Relaxed structures: YNiMn

In YNiMn, every Ni atom was replaced by Co, Pd or Pt. Each began in the structure of YNiMn, and the atoms and the lattice relaxed within its symmetry.

YNiMn (Pmma), unstable to distortion according to a learned potential, relaxed in PBEsol:
{"group": "Pmma", "cell": {"a": 3.699, "b": 4.006, "c": 6.824}, "sites": [["Mn", "2f", 0.25, 0.5, 0.5774], ["Ni", "2f", 0.25, 0.5, 0.9036], ["Y", "2e", 0.25, 0, 0.2467]]}

YNiMn (Pmma), unstable to distortion according to a learned potential, relaxed in HSE06:
{"group": "Pmma", "cell": {"a": 3.626, "b": 4.2, "c": 6.874}, "sites": [["Mn", "2f", 0.25, 0.5, 0.5845], ["Ni", "2f", 0.25, 0.5, 0.8997], ["Y", "2e", 0.25, 0, 0.2573]]}

YCoMn (Pmma), relaxed in r2SCAN:
{"group": "Pmma", "cell": {"a": 3.627, "b": 4.349, "c": 6.591}, "sites": [["Co", "2f", 0.25, 0.5, 0.9078], ["Mn", "2f", 0.25, 0.5, 0.5857], ["Y", "2e", 0.25, 0, 0.2505]]}

YCoMn (Pmma), relaxed in HSE06:
{"group": "Pmma", "cell": {"a": 3.571, "b": 4.35, "c": 6.623}, "sites": [["Co", "2f", 0.25, 0.5, 0.9046], ["Mn", "2f", 0.25, 0.5, 0.5874], ["Y", "2e", 0.25, 0, 0.2567]]}

YPdMn (Pmma), not the ground state, unstable to distortion according to a learned potential, relaxed in r2SCAN (doubtful):
{"group": "Pmma", "cell": {"a": 3.907, "b": 3.983, "c": 7.319}, "sites": [["Mn", "2f", 0.25, 0.5, 0.5397], ["Pd", "2f", 0.25, 0.5, 0.88], ["Y", "2e", 0.25, 0, 0.2524]]}

YPtMn (Pmma), held on the lattice of YNiMn, relaxed in PBEsol:
{"group": "Pmma", "cell": {"a": 3.697, "b": 4.008, "c": 6.824}, "sites": [["Mn", "2f", 0.25, 0.5, 0.5417], ["Pt", "2f", 0.25, 0.5, 0.8782], ["Y", "2e", 0.25, 0, 0.2518]]}

YPtMn (Pmma), held on the lattice of YNiMn, relaxed in r2SCAN:
{"group": "Pmma", "cell": {"a": 3.657, "b": 4.159, "c": 6.86}, "sites": [["Mn", "2f", 0.25, 0.5, 0.541], ["Pt", "2f", 0.25, 0.5, 0.8756], ["Y", "2e", 0.25, 0, 0.2529]]}

YPtMn (Pmma), held on the lattice of YNiMn, relaxed in HSE06:
{"group": "Pmma", "cell": {"a": 3.626, "b": 4.199, "c": 6.877}, "sites": [["Mn", "2f", 0.25, 0.5, 0.5383], ["Pt", "2f", 0.25, 0.5, 0.8742], ["Y", "2e", 0.25, 0, 0.2543]]}
